Relaxed structures: Ag4CuNiSn2

In Ag4CuNiSn2, every Cu atom was replaced by Pd or Au. Each began in the structure of Ag4CuNiSn2, and the atoms and the lattice relaxed within its symmetry.

Ag4AuNiSn2 (P-4m2), held on the lattice of Ag4CuNiSn2, relaxed in PBEsol (VASP):
{"group": "P-4m2", "cell": {"a": 4.145, "c": 7.641}, "sites": [["Ag", "1c", 0.5, 0.5, 0.5], ["Ag", "1d", 0, 0, 0.5], ["Ag", "2g", 0, 0.5, 0.7562], ["Au", "1b", 0.5, 0.5, 0], ["Ni", "1a", 0, 0, 0], ["Sn", "2g", 0, 0.5, 0.2326]]}
